Relaxed structures: NaSrPbNbO6

In NaSrPbNbO6, every Sr atom was replaced by Ca or Ba. Each began in the structure of NaSrPbNbO6, and the atoms and the lattice relaxed within its symmetry.

NaSrPbNbO6 (F-43m), unstable to distortion according to a learned potential, relaxed in HSE06 (VASP):
{"group": "F-43m", "cell": {"a": 8.152}, "sites": [["Na", "4a", 0, 0, 0], ["Nb", "4d", 0.25, 0.25, 0.75], ["O", "24g", 0.0097, 0.25, 0.75], ["Pb", "4c", 0.25, 0.25, 0.25], ["Sr", "4b", 0, 0, 0.5]]}

NaSrPbNbO6 (F-43m), unstable to distortion according to a learned potential, relaxed in PBEsol (Quantum ESPRESSO):
{"group": "F-43m", "cell": {"a": 8.179}, "sites": [["Na", "4a", 0, 0, 0], ["Nb", "4d", 0.25, 0.25, 0.75], ["O", "24g", 0.0102, 0.25, 0.75], ["Pb", "4c", 0.25, 0.25, 0.25], ["Sr", "4b", 0, 0, 0.5]]}

NaSrPbNbO6 (F-43m), unstable to distortion according to a learned potential, relaxed in r2SCAN (VASP):
{"group": "F-43m", "cell": {"a": 8.19}, "sites": [["Na", "4a", 0, 0, 0], ["Nb", "4d", 0.25, 0.25, 0.75], ["O", "24g", 0.0097, 0.25, 0.75], ["Pb", "4c", 0.25, 0.25, 0.25], ["Sr", "4b", 0, 0, 0.5]]}

NaSrPbNbO6 (F-43m), unstable to distortion according to a learned potential, relaxed in TPSS (VASP):
{"group": "F-43m", "cell": {"a": 8.292}, "sites": [["Na", "4a", 0, 0, 0], ["Nb", "4d", 0.25, 0.25, 0.75], ["O", "24g", 0.0091, 0.25, 0.75], ["Pb", "4c", 0.25, 0.25, 0.25], ["Sr", "4b", 0, 0, 0.5]]}

NaCaPbNbO6 (F-43m), unstable to distortion according to a learned potential, relaxed in PBEsol (Quantum ESPRESSO):
{"group": "F-43m", "cell": {"a": 8.143}, "sites": [["Ca", "4b", 0, 0, 0.5], ["Na", "4a", 0, 0, 0], ["Nb", "4d", 0.25, 0.25, 0.75], ["O", "24g", 0.0099, 0.25, 0.75], ["Pb", "4c", 0.25, 0.25, 0.25]]}

NaCaPbNbO6 (F-43m), unstable to distortion according to a learned potential, relaxed in r2SCAN (VASP):
{"group": "F-43m", "cell": {"a": 8.148}, "sites": [["Ca", "4b", 0, 0, 0.5], ["Na", "4a", 0, 0, 0], ["Nb", "4d", 0.25, 0.25, 0.75], ["O", "24g", 0.0093, 0.25, 0.75], ["Pb", "4c", 0.25, 0.25, 0.25]]}

NaCaPbNbO6 (F-43m), unstable to distortion according to a learned potential, relaxed in TPSS (VASP):
{"group": "F-43m", "cell": {"a": 8.254}, "sites": [["Ca", "4b", 0, 0, 0.5], ["Na", "4a", 0, 0, 0], ["Nb", "4d", 0.25, 0.25, 0.75], ["O", "24g", 0.0088, 0.25, 0.75], ["Pb", "4c", 0.25, 0.25, 0.25]]}

NaBaPbNbO6 (F-43m), unstable to distortion according to a learned potential, relaxed in PBEsol (Quantum ESPRESSO):
{"group": "F-43m", "cell": {"a": 8.244}, "sites": [["Ba", "4b", 0, 0, 0.5], ["Na", "4a", 0, 0, 0], ["Nb", "4d", 0.25, 0.25, 0.75], ["O", "24g", 0.0109, 0.25, 0.75], ["Pb", "4c", 0.25, 0.25, 0.25]]}

NaBaPbNbO6 (F-43m), unstable to distortion according to a learned potential, relaxed in r2SCAN (VASP):
{"group": "F-43m", "cell": {"a": 8.257}, "sites": [["Ba", "4b", 0, 0, 0.5], ["Na", "4a", 0, 0, 0], ["Nb", "4d", 0.25, 0.25, 0.75], ["O", "24g", 0.0104, 0.25, 0.75], ["Pb", "4c", 0.25, 0.25, 0.25]]}

NaBaPbNbO6 (F-43m), unstable to distortion according to a learned potential, relaxed in TPSS (VASP):
{"group": "F-43m", "cell": {"a": 8.346}, "sites": [["Ba", "4b", 0, 0, 0.5], ["Na", "4a", 0, 0, 0], ["Nb", "4d", 0.25, 0.25, 0.75], ["O", "24g", 0.0096, 0.25, 0.75], ["Pb", "4c", 0.25, 0.25, 0.25]]}

NaCaPbNbO6 (F-43m), held on the lattice of NaSrPbNbO6, relaxed in HSE06 (VASP):
{"group": "F-43m", "cell": {"a": 8.152}, "sites": [["Ca", "4b", 0, 0, 0.5], ["Na", "4a", 0, 0, 0], ["Nb", "4d", 0.25, 0.25, 0.75], ["O", "24g", 0.0095, 0.25, 0.75], ["Pb", "4c", 0.25, 0.25, 0.25]]}

NaCaPbNbO6 (F-43m), held on the lattice of NaSrPbNbO6, relaxed in PBEsol (Quantum ESPRESSO):
{"group": "F-43m", "cell": {"a": 8.179}, "sites": [["Ca", "4b", 0, 0, 0.5], ["Na", "4a", 0, 0, 0], ["Nb", "4d", 0.25, 0.25, 0.75], ["O", "24g", 0.0101, 0.25, 0.75], ["Pb", "4c", 0.25, 0.25, 0.25]]}

NaCaPbNbO6 (F-43m), held on the lattice of NaSrPbNbO6, relaxed in r2SCAN (VASP):
{"group": "F-43m", "cell": {"a": 8.19}, "sites": [["Ca", "4b", 0, 0, 0.5], ["Na", "4a", 0, 0, 0], ["Nb", "4d", 0.25, 0.25, 0.75], ["O", "24g", 0.0096, 0.25, 0.75], ["Pb", "4c", 0.25, 0.25, 0.25]]}

NaCaPbNbO6 (F-43m), held on the lattice of NaSrPbNbO6, relaxed in TPSS (VASP):
{"group": "F-43m", "cell": {"a": 8.292}, "sites": [["Ca", "4b", 0, 0, 0.5], ["Na", "4a", 0, 0, 0], ["Nb", "4d", 0.25, 0.25, 0.75], ["O", "24g", 0.009, 0.25, 0.75], ["Pb", "4c", 0.25, 0.25, 0.25]]}
